Ru6ZnSi (P4/mmm)

Ru6ZnSi was built from Fe6SnSi (P4/mmm) by replacing Sn by Zn, then replacing Fe by Ru.

Method
Structure relaxed by r2SCAN in our DFT code. Relaxed separately: the hybrid HSE06 (our DFT code), PBEsol (our DFT code) and the machine-learned potential PET-OMat-S.

Computing times, on virtual CPUs of a shared AMD EPYC server
Method | k-points | One run
r2SCAN (our DFT code) | 9×9×6 | 45 s on 1 CPU
PBEsol (our DFT code) | 9×9×6 | 32 s on 1 CPU
r2SCAN (our DFT code, second run) | 9×9×6 | 30 s on 1 CPU
rMS-RPBEl (VASP) | 9×9×6 | not given
HSE06 (our DFT code) | 7×7×5 | 40 s on 4 CPUs
HISS (our DFT code) | 7×7×5 | 44 s on 4 CPUs
PET-OMat-S | n/a | under 1 s on 1 CPU
PBEsol+DMFT (w2dynamics) | 12×12×6 | not given
One run is the wall time to compute the 8-atom cell from scratch, at fixed geometry with those k-points, plus any analysis of its bands, orbitals and charges, which differs between methods. DMFT's k-points and times are for primitive cells, which can have fewer atoms, and one run covers its bands and all the iterations of its loop.

The cell's proportions changed by 50% as it relaxed. A machine-learned potential finds that this structure, once disturbed, distorts and gains at least 62 meV per atom. HSE06 tends to make a metal's bands too wide and its moments too large, so a GGA is often nearer to measurement. The density of states is a broadened average over interpolated bands, and can be 20% or more from the value at the Fermi level itself.

Structure
data_Ru6ZnSi
_symmetry_space_group_name_H-M 'P4/mmm'
_symmetry_Int_Tables_number 123
_cell_length_a 3.699
_cell_length_b 3.699
_cell_length_c 7.796
_cell_angle_alpha 90
_cell_angle_beta 90
_cell_angle_gamma 90
loop_
_atom_site_label
_atom_site_fract_x
_atom_site_fract_y
_atom_site_fract_z
Si1 0.5 0.5 0
Ru1 0 0 0
Ru2 0.5 0.5 0.5
Ru3 0 0.5 0.2467
Zn1 0 0 0.5

Properties
Property | r2SCAN | HSE06 | PBEsol | PET-OMat-S
Formation energy (eV/atom) | 0.023 | 0.009 | 0.018 | 0.039
Volume per atom (Å³) | 13.33 | 13.14 | 13.18 | 13.66
Bulk modulus (GPa) | n/a | 293 | 286 | 245
Density of states at E_F (states/eV per atom) | 1.03 | 0.71 | 1.08 | n/a
Shear modulus (GPa) | n/a | 107 | 104 | 72
Debye temperature from elasticity (K) | n/a | 441 | 434 | 364
Highest phonon at Γ (cm⁻¹) | 268 | n/a | 274 | 262

It has no band gap in r2SCAN, and the states at the Fermi level are mainly Ru d. It has none in HSE06 or HISS either. Dynamical mean-field theory (PBEsol+DMFT in w2dynamics; U = 4.7 eV and J = 0.62 eV on Ru d) describes the paramagnet at 600 K. Such results depend on U and J. The paramagnet is a Fermi liquid. It has a mass enhancement of 1.2 and no large unscreened d moment.

Stability
At 0 K, r2SCAN finds no imaginary vibration at the zone centre, though PET-OMat-S finds it unstable, with imaginary vibration in a supercell of 32 atoms (down to 82i cm⁻¹). In r2SCAN it is unstable against its elements.